Relaxed structures: Si3N4

The amount of O in Si3N4 was varied, by putting it in place of one N atom in cells of 28 and 14 atoms. In each cell the atoms and the lattice relaxed.

O substituting for N in Si3N4 (I-43d), 6.25% O, spin-polarized, relaxed in PBEsol (Quantum ESPRESSO):
{"group": "R3", "cell": {"a": 9.161, "c": 11.192}, "sites": [["N", "3a", 0, 0, 0.0347], ["N", "3a", 0, 0, 0.5286], ["N", "3a", 0, 0, 0.7828], ["N", "9b", 0.1456, 0.354, 0.8218], ["N", "9b", 0.1459, 0.7917, 0.5729], ["N", "9b", 0.1462, 0.7913, 0.0727], ["N", "9b", 0.1463, 0.3545, 0.3231], ["O", "3a", 0, 0, 0.2832], ["Si", "9b", 0.16, 0.4504, 0.9578], ["Si", "9b", 0.1662, 0.7077, 0.2084], ["Si", "9b", 0.1665, 0.7078, 0.7081], ["Si", "9b", 0.1677, 0.4594, 0.4587]]}
